Orthorhombic HfTaPt2Si2 from first principles

This crystal was built from HfPtSi (Pnma) by replacing 50% of the Hf by Ta in an ordered pattern.

Structure relaxed by r2SCAN in our DFT code. Relaxed separately: the hybrid HSE06 (our DFT code) and the machine-learned potential PET-OMAD-S.

Computing times, on virtual CPUs of a shared AMD EPYC server
Method | k-points | One run
r2SCAN (our DFT code) | 5×9×5 | 2.3 min on 1 CPU
r2SCAN (VASP) | 5×9×5 | not given
r2SCAN+SOC (our DFT code) | 5×9×5 | 2.9 min on 2 CPUs
HSE06 (our DFT code) | 5×9×5 | 2.5 min on 8 CPUs
PET-OMAD-S | n/a | under 1 s on 1 CPU
One run is the wall time to compute the 12-atom cell from scratch, at fixed geometry with those k-points, plus any analysis of its bands, orbitals and charges, which differs between methods.

HSE06 tends to make a metal's bands too wide and its moments too large, so a GGA is often nearer to measurement. The density of states is a broadened average over interpolated bands, and can be 20% or more from the value at the Fermi level itself.

The crystal is orthorhombic (Pmn21). Its primitive cell in extended XYZ format, in Å:
12
Lattice="6.4911 0 0 0 3.8444 0 0 0 7.4469" pbc="T T T"
Si 4.998 0.961 2.802
Si 1.582 2.883 4.66
Si 4.738 2.883 6.525
Si 1.663 0.961 0.937
Ta 3.443 0.961 4.998
Ta 6.294 2.883 1.274
Hf 3.092 2.883 2.429
Hf 0.153 0.961 6.153
Pt 4.181 0.961 0.484
Pt 2.254 2.883 6.968
Pt 5.556 2.883 4.208
Pt 0.991 0.961 3.244

Property | r2SCAN | HSE06 | PET-OMAD-S
Formation energy (eV/atom) | −0.949 | −1.045 | −0.970
Volume per atom (Å³) | 15.49 | 15.44 | 15.29
Bulk modulus (GPa) | n/a | n/a | 207
Density of states within 0.4 eV of E_F (states/eV per atom) | 0.43 | 0.35 | n/a

It has no band gap in r2SCAN, and the states at the Fermi level are mainly Ta d and Pt d. It has none in HSE06 either.

At 0 K, PET-OMAD-S finds no imaginary vibration in a supercell of 48 atoms. Its r2SCAN energy of mixing from HfPtSi and TaPtSi in the Pnma structure is +10 meV/atom.